Relaxed structures: AcScO3

In AcScO3, one Ac atom in 8 was replaced by Sr or Zr. All runs used one cell of 40 atoms, in which the atoms and the lattice relaxed.

AcScO3 (Imma), relaxed in r2SCAN:
{"group": "Imma", "cell": {"a": 5.786, "b": 8.199, "c": 5.847}, "sites": [["Ac", "4e", 0, 0.25, 0.4903], ["O", "4e", 0, 0.25, 0.9149], ["O", "8g", 0.25, 0.0478, 0.25], ["Sc", "4a", 0, 0, 0]]}

AcScO3 (Imma), relaxed in PBEsol:
{"group": "Imma", "cell": {"a": 5.742, "b": 8.141, "c": 5.816}, "sites": [["Ac", "4e", 0, 0.25, 0.4895], ["O", "4e", 0, 0.25, 0.9129], ["O", "8g", 0.25, 0.0494, 0.25], ["Sc", "4a", 0, 0, 0]]}

AcScO3 (Imma), relaxed in r2SCAN+D3(BJ)-ATM:
{"group": "Imma", "cell": {"a": 5.772, "b": 8.177, "c": 5.838}, "sites": [["Ac", "4e", 0, 0.25, 0.4906], ["O", "4e", 0, 0.25, 0.9152], ["O", "8g", 0.25, 0.0475, 0.25], ["Sc", "4a", 0, 0, 0]]}

Sr substituting for Ac in AcScO3 (Imma), 1 in 8, spin-polarized, relaxed in r2SCAN:
{"group": "Fmm2", "cell": {"a": 11.55, "b": 16.377, "c": 11.697}, "sites": [["Ac", "4a", 0, 0, 0.6205], ["Ac", "8b", 0.25, 0.25, 0.3716], ["Ac", "8c", 0, 0.2498, 0.6297], ["Ac", "8d", 0.2492, 0, 0.8803], ["O", "4a", 0, 0, 0.3332], ["O", "4a", 0, 0, 0.8323], ["O", "8b", 0.25, 0.25, 0.0837], ["O", "8c", 0, 0.2497, 0.4175], ["O", "8d", 0.2422, 0, 0.6681], ["O", "16e", 0.1242, 0.1494, 0.7496], ["O", "16e", 0.1245, 0.102, 0.5], ["O", "16e", 0.1265, 0.1501, 0.2511], ["O", "16e", 0.1277, 0.1028, 0.9978], ["Sc", "8c", 0, 0.1234, 0.373], ["Sc", "8c", 0, 0.1248, 0.8769], ["Sc", "16e", 0.2489, 0.1241, 0.1252], ["Sr", "4a", 0, 0, 0.1177]]}

Sr substituting for Ac in AcScO3 (Imma), 1 in 8, spin-polarized, relaxed in PBEsol:
{"group": "Fmm2", "cell": {"a": 11.458, "b": 16.266, "c": 11.634}, "sites": [["Ac", "4a", 0, 0, 0.6204], ["Ac", "8b", 0.25, 0.25, 0.3713], ["Ac", "8c", 0, 0.2499, 0.63], ["Ac", "8d", 0.2492, 0, 0.8807], ["O", "4a", 0, 0, 0.3317], ["O", "4a", 0, 0, 0.8315], ["O", "8b", 0.25, 0.25, 0.0828], ["O", "8c", 0, 0.2496, 0.4185], ["O", "8d", 0.2413, 0, 0.6692], ["O", "16e", 0.1241, 0.1503, 0.7496], ["O", "16e", 0.1245, 0.1012, 0.4999], ["O", "16e", 0.1265, 0.1509, 0.2511], ["O", "16e", 0.1278, 0.1021, 0.9978], ["Sc", "8c", 0, 0.1233, 0.3729], ["Sc", "8c", 0, 0.1249, 0.8769], ["Sc", "16e", 0.249, 0.1242, 0.1253], ["Sr", "4a", 0, 0, 0.1171]]}

Sr substituting for Ac in AcScO3 (Imma), 1 in 8, spin-polarized, relaxed in r2SCAN+D3(BJ)-ATM:
{"group": "Fmm2", "cell": {"a": 11.52, "b": 16.333, "c": 11.678}, "sites": [["Ac", "4a", 0, 0, 0.6207], ["Ac", "8b", 0.25, 0.25, 0.3717], ["Ac", "8c", 0, 0.2499, 0.6295], ["Ac", "8d", 0.2493, 0, 0.8801], ["O", "4a", 0, 0, 0.3332], ["O", "4a", 0, 0, 0.8324], ["O", "8b", 0.25, 0.25, 0.0839], ["O", "8c", 0, 0.2497, 0.4173], ["O", "8d", 0.2422, 0, 0.668], ["O", "16e", 0.1242, 0.1492, 0.7496], ["O", "16e", 0.1245, 0.1021, 0.5], ["O", "16e", 0.1265, 0.1499, 0.2511], ["O", "16e", 0.1276, 0.1028, 0.9979], ["Sc", "8c", 0, 0.1234, 0.3729], ["Sc", "8c", 0, 0.1248, 0.8769], ["Sc", "16e", 0.2488, 0.1241, 0.1252], ["Sr", "4a", 0, 0, 0.1179]]}

Zr substituting for Ac in AcScO3 (Imma), 1 in 8, spin-polarized, relaxed in r2SCAN:
{"group": "Fmm2", "cell": {"a": 11.597, "b": 16.309, "c": 11.583}, "sites": [["Ac", "4a", 0, 0, 0.3768], ["Ac", "8b", 0.25, 0.25, 0.1309], ["Ac", "8c", 0, 0.2493, 0.8691], ["Ac", "8d", 0.2438, 0, 0.1195], ["O", "4a", 0, 0, 0.1648], ["O", "4a", 0, 0, 0.7123], ["O", "8b", 0.25, 0.25, 0.4179], ["O", "8c", 0, 0.2498, 0.082], ["O", "8d", 0.2303, 0, 0.33], ["O", "16e", 0.117, 0.092, 0.9877], ["O", "16e", 0.1252, 0.1473, 0.2454], ["O", "16e", 0.1258, 0.0997, 0.5059], ["O", "16e", 0.1281, 0.153, 0.7492], ["Sc", "8c", 0, 0.1235, 0.6322], ["Sc", "8c", 0, 0.1246, 0.121], ["Sc", "16e", 0.2498, 0.1228, 0.8736], ["Zr", "4a", 0, 0, 0.8938]]}

Zr substituting for Ac in AcScO3 (Imma), 1 in 8, spin-polarized, relaxed in PBEsol:
{"group": "Fmm2", "cell": {"a": 11.531, "b": 16.186, "c": 11.508}, "sites": [["Ac", "4a", 0, 0, 0.3772], ["Ac", "8b", 0.25, 0.25, 0.1312], ["Ac", "8c", 0, 0.2493, 0.8687], ["Ac", "8d", 0.2435, 0, 0.1191], ["O", "4a", 0, 0, 0.1647], ["O", "4a", 0, 0, 0.7157], ["O", "8b", 0.25, 0.25, 0.4186], ["O", "8c", 0, 0.25, 0.5813], ["O", "8d", 0.229, 0, 0.3293], ["O", "16e", 0.1161, 0.0907, 0.9863], ["O", "16e", 0.1251, 0.1478, 0.2451], ["O", "16e", 0.126, 0.0989, 0.5063], ["O", "16e", 0.1283, 0.1538, 0.7493], ["Sc", "8c", 0, 0.123, 0.6328], ["Sc", "8c", 0, 0.125, 0.121], ["Sc", "16e", 0.25, 0.1229, 0.3734], ["Zr", "4a", 0, 0, 0.8968]]}

Zr substituting for Ac in AcScO3 (Imma), 1 in 8, spin-polarized, relaxed in r2SCAN+D3(BJ)-ATM:
{"group": "Fmm2", "cell": {"a": 11.569, "b": 16.261, "c": 11.565}, "sites": [["Ac", "4a", 0, 0, 0.3767], ["Ac", "8b", 0.25, 0.25, 0.1307], ["Ac", "8c", 0, 0.2492, 0.8693], ["Ac", "8d", 0.244, 0, 0.1197], ["O", "4a", 0, 0, 0.1648], ["O", "4a", 0, 0, 0.7118], ["O", "8b", 0.25, 0.25, 0.4178], ["O", "8c", 0, 0.2499, 0.0822], ["O", "8d", 0.2303, 0, 0.3301], ["O", "16e", 0.117, 0.0921, 0.9877], ["O", "16e", 0.1252, 0.1473, 0.2455], ["O", "16e", 0.1258, 0.0998, 0.5058], ["O", "16e", 0.1281, 0.1528, 0.7492], ["Sc", "8c", 0, 0.1233, 0.6321], ["Sc", "8c", 0, 0.1246, 0.121], ["Sc", "16e", 0.2498, 0.1228, 0.8736], ["Zr", "4a", 0, 0, 0.8936]]}
